Relaxed structures: CoNi2Sn6

Biaxial strain was applied to CoNi2Sn6 in the (001) plane. Positive strain is tensile. The atoms and the rest of the lattice relaxed, so that the only stress is the imposed one.

CoNi2Sn6 (I4/mmm), -0.8% biaxial strain in the (001) plane, relaxed in PBEsol (VASP):
{"group": "I4/mmm", "cell": {"a": 4.325, "c": 18.627}, "sites": [["Co", "2a", 0, 0, 0], ["Ni", "4e", 0, 0, 0.333], ["Sn", "4d", 0, 0.5, 0.25], ["Sn", "8g", 0, 0.5, 0.082]]}

CoNi2Sn6 (I4/mmm), -1.6% biaxial strain in the (001) plane, relaxed in PBEsol (VASP):
{"group": "I4/mmm", "cell": {"a": 4.29, "c": 18.756}, "sites": [["Co", "2a", 0, 0, 0], ["Ni", "4e", 0, 0, 0.3331], ["Sn", "4d", 0, 0.5, 0.25], ["Sn", "8g", 0, 0.5, 0.0819]]}

CoNi2Sn6 (I4/mmm), -2.4% biaxial strain in the (001) plane, relaxed in PBEsol (VASP):
{"group": "I4/mmm", "cell": {"a": 4.255, "c": 18.887}, "sites": [["Co", "2a", 0, 0, 0], ["Ni", "4e", 0, 0, 0.3331], ["Sn", "4d", 0, 0.5, 0.25], ["Sn", "8g", 0, 0.5, 0.0819]]}

CoNi2Sn6 (I4/mmm), -2.4% biaxial strain in the (001) plane, other dimensions held, relaxed in PBEsol (VASP):
{"group": "I4/mmm", "cell": {"a": 4.255, "c": 18.498}, "sites": [["Co", "2a", 0, 0, 0], ["Ni", "4e", 0, 0, 0.333], ["Sn", "4d", 0, 0.5, 0.25], ["Sn", "8g", 0, 0.5, 0.0821]]}
